Trigonal In5PNSb3 from first principles

In5PNSb3 was modelled from In5PAsSb3 (R3m; itself made from InSb by substitution) by replacing As by N.

How was it computed?
We optimised the atoms and lattice with plane-wave PBEsol in VASP, keeping the symmetry. For comparison we relaxed it with the machine-learned potential PET-MAD-S 1.6.

Computing times, on virtual CPUs of a shared server
Method | k-points | One run
PBEsol (VASP) | 7×7×7 | 3.2 min on 8 CPUs
PET-MAD-S 1.6 | n/a | under 1 s on 1 CPU
One run is the wall time to compute the 10-atom cell from scratch, at fixed geometry with those k-points, plus any analysis of its bands, orbitals and charges, which differs between methods.

A machine-learned potential finds that this structure, once disturbed, distorts and gains at least 59 meV per atom. The density of states is a broadened average over interpolated bands, and can be 20% or more from the value at the Fermi level itself. The formation energy's elemental references include orthorhombic P.

Where are the atoms?
The crystal is trigonal (R3m). Its primitive cell in extended XYZ format, in Å:
10
Lattice="2.1437 3.713 0 -2.1437 3.713 0 0 -2.4754 17.9455" pbc="T T T"
P 0 4.951 4.604
N 0 2.475 11.613
In 0 4.951 17.768
In 0 2.475 13.746
In 0 0 11.182
In 0 4.951 7.148
In 0 2.475 3.829
Sb 0 4.951 14.995
Sb 0 0 8.325
Sb 0 2.475 1.003

What does the calculation predict?
Method | Formation energy (eV/atom) | Volume per atom (Å³) | Bulk modulus (GPa) | Density of states at E_F (states/eV per atom)
PBEsol | 0.128 | 28.57 | n/a | 0.19
PET-MAD-S 1.6 | −0.006 | 28.80 | 51 | n/a

It has no band gap in PBEsol.

What is known of its stability?
At 0 K, PET-MAD-S 1.6 finds it unstable, with imaginary vibration in a supercell of 40 atoms (down to 49i cm⁻¹). In PBEsol it is unstable against its elements.